Relaxed structures: CoAgTe4

In CoAgTe4 at 1 GPa, every Co atom was replaced by Ga or Ir. Each began in the structure of CoAgTe4, and the atoms and the lattice relaxed at 1 GPa within its symmetry.

CoAgTe4 (P2/m), at 1 GPa, relaxed in LDA (VASP):
{"group": "P2/m", "cell": {"a": 5.066, "b": 3.847, "c": 7.068, "beta": 92.5}, "sites": [["Ag", "1a", 0, 0, 0], ["Co", "1f", 0, 0.5, 0.5], ["Te", "2m", 0.2616, 0, 0.3699], ["Te", "2n", 0.2651, 0.5, 0.8055]]}

CoAgTe4 (P2/m), at 1 GPa, relaxed in r2SCAN+SOC (our DFT code):
{"group": "P2/m", "cell": {"a": 5.252, "b": 3.934, "c": 7.344, "beta": 92.59}, "sites": [["Ag", "1a", 0, 0, 0], ["Co", "1f", 0, 0.5, 0.5], ["Te", "2m", 0.2682, 0, 0.3836], ["Te", "2n", 0.2407, 0.5, 0.8087]]}

CoAgTe4 (P2/m), at 1 GPa, relaxed in TM (VASP):
{"group": "P2/m", "cell": {"a": 5.186, "b": 3.766, "c": 7.288, "beta": 95.41}, "sites": [["Ag", "1a", 0, 0, 0], ["Co", "1f", 0, 0.5, 0.5], ["Te", "2m", 0.26, 0, 0.3758], ["Te", "2n", 0.2657, 0.5, 0.8053]]}

CoAgTe4 (P2/m), at 1 GPa, relaxed in BLYP (SIESTA):
{"group": "P2/m", "cell": {"a": 5.456, "b": 4.03, "c": 7.641, "beta": 92.72}, "sites": [["Ag", "1a", 0, 0, 0], ["Co", "1f", 0, 0.5, 0.5], ["Te", "2m", 0.2678, 0, 0.3848], ["Te", "2n", 0.2324, 0.5, 0.8053]]}

GaAgTe4 (P2/m), at 1 GPa, relaxed in r2SCAN (our DFT code):
{"group": "P2/m", "cell": {"a": 5.402, "b": 4.138, "c": 7.384, "beta": 91.75}, "sites": [["Ag", "1a", 0, 0, 0], ["Ga", "1f", 0, 0.5, 0.5], ["Te", "2m", 0.3111, 0, 0.3647], ["Te", "2n", 0.2506, 0.5, 0.8409]]}

GaAgTe4 (P2/m), at 1 GPa, relaxed in PBEsol (our DFT code):
{"group": "P2/m", "cell": {"a": 5.195, "b": 4.144, "c": 7.103, "beta": 90.13}, "sites": [["Ag", "1a", 0, 0, 0], ["Ga", "1f", 0, 0.5, 0.5], ["Te", "2m", 0.3028, 0, 0.3408], ["Te", "2n", 0.2772, 0.5, 0.8376]]}

GaAgTe4 (P2/m), at 1 GPa, relaxed in TM (VASP):
{"group": "P2/m", "cell": {"a": 5.294, "b": 4.1, "c": 7.158, "beta": 91.61}, "sites": [["Ag", "1a", 0, 0, 0], ["Ga", "1f", 0, 0.5, 0.5], ["Te", "2m", 0.3068, 0, 0.3552], ["Te", "2n", 0.2649, 0.5, 0.8405]]}

GaAgTe4 (P2/m), at 1 GPa, relaxed in HSE06 (our DFT code):
{"group": "P2/m", "cell": {"a": 5.388, "b": 4.142, "c": 7.383, "beta": 90.45}, "sites": [["Ag", "1a", 0, 0, 0], ["Ga", "1f", 0, 0.5, 0.5], ["Te", "2m", 0.3155, 0, 0.368], ["Te", "2n", 0.2429, 0.5, 0.8404]]}

IrAgTe4 (P2/m), at 1 GPa, relaxed in r2SCAN (our DFT code):
{"group": "P2/m", "cell": {"a": 5.269, "b": 4.069, "c": 7.455, "beta": 91.61}, "sites": [["Ag", "1a", 0, 0, 0], ["Ir", "1f", 0, 0.5, 0.5], ["Te", "2m", 0.2798, 0, 0.3821], ["Te", "2n", 0.2319, 0.5, 0.8204]]}

IrAgTe4 (P2/m), at 1 GPa, relaxed in PBEsol (our DFT code):
{"group": "P2/m", "cell": {"a": 5.112, "b": 4.048, "c": 7.256, "beta": 91.25}, "sites": [["Ag", "1a", 0, 0, 0], ["Ir", "1f", 0, 0.5, 0.5], ["Te", "2m", 0.2788, 0, 0.3722], ["Te", "2n", 0.2503, 0.5, 0.8208]]}

IrAgTe4 (P2/m), at 1 GPa, relaxed in LDA (VASP):
{"group": "P2/m", "cell": {"a": 5.088, "b": 4.026, "c": 7.169, "beta": 91.21}, "sites": [["Ag", "1a", 0, 0, 0], ["Ir", "1f", 0, 0.5, 0.5], ["Te", "2m", 0.2789, 0, 0.3689], ["Te", "2n", 0.2542, 0.5, 0.8225]]}

IrAgTe4 (P2/m), at 1 GPa, relaxed in r2SCAN+SOC (our DFT code):
{"group": "P2/m", "cell": {"a": 5.289, "b": 4.061, "c": 7.454, "beta": 91.84}, "sites": [["Ag", "1a", 0, 0, 0], ["Ir", "1f", 0, 0.5, 0.5], ["Te", "2m", 0.2786, 0, 0.3814], ["Te", "2n", 0.2339, 0.5, 0.8203]]}

IrAgTe4 (P2/m), at 1 GPa, relaxed in TM (VASP):
{"group": "P2/m", "cell": {"a": 5.126, "b": 4.046, "c": 7.29, "beta": 91.6}, "sites": [["Ag", "1a", 0, 0, 0], ["Ir", "1f", 0, 0.5, 0.5], ["Te", "2m", 0.2788, 0, 0.3749], ["Te", "2n", 0.2475, 0.5, 0.8212]]}

IrAgTe4 (P2/m), at 1 GPa, relaxed in HSE06 (our DFT code):
{"group": "P2/m", "cell": {"a": 5.202, "b": 4.063, "c": 7.473, "beta": 90.91}, "sites": [["Ag", "1a", 0, 0, 0], ["Ir", "1f", 0, 0.5, 0.5], ["Te", "2m", 0.2826, 0, 0.3839], ["Te", "2n", 0.2279, 0.5, 0.8181]]}

IrAgTe4 (P2/m), at 1 GPa, relaxed in BLYP (SIESTA):
{"group": "P2/m", "cell": {"a": 5.532, "b": 4.152, "c": 7.752, "beta": 92.83}, "sites": [["Ag", "1a", 0, 0, 0], ["Ir", "1f", 0, 0.5, 0.5], ["Te", "2m", 0.2757, 0, 0.3851], ["Te", "2n", 0.2244, 0.5, 0.8206]]}
